Relaxed structures: HfPdSi

In HfPdSi, every Si atom was replaced by Ge or Sn. Each began in the structure of HfPdSi, and the atoms and the lattice relaxed within its symmetry.

HfPdSn (Cmcm), relaxed in r2SCAN (VASP):
{"group": "Cmcm", "cell": {"a": 4.668, "b": 8.087, "c": 6.007}, "sites": [["Hf", "4b", 0, 0.5, 0], ["Pd", "4c", 0, 0.1666, 0.25], ["Sn", "4c", 0, 0.1666, 0.75]]}

HfPdSn (started in Cmcm), relaxed in PBEsol (VASP):
{"group": "P6_3/mmc", "cell": {"a": 4.636, "c": 5.954}, "sites": [["Hf", "2a", 0, 0, 0], ["Pd", "2d", "1/3", "2/3", 0.75], ["Sn", "2c", "1/3", "2/3", 0.25]]}

HfPdGe (Pnma), held on the lattice of HfPdSi, relaxed in r2SCAN (VASP):
{"group": "Pnma", "cell": {"a": 6.564, "b": 3.869, "c": 7.555}, "sites": [["Ge", "4c", 0.2493, 0.25, 0.1242], ["Hf", "4c", 0.0314, 0.25, 0.8166], ["Pd", "4c", 0.1411, 0.25, 0.4387]]}

HfPdGe (Pnma), held on the lattice of HfPdSi, relaxed in PBEsol (VASP):
{"group": "Pnma", "cell": {"a": 6.521, "b": 3.851, "c": 7.519}, "sites": [["Ge", "4c", 0.2497, 0.75, 0.6245], ["Hf", "4c", 0.0313, 0.25, 0.817], ["Pd", "4c", 0.1412, 0.25, 0.4392]]}
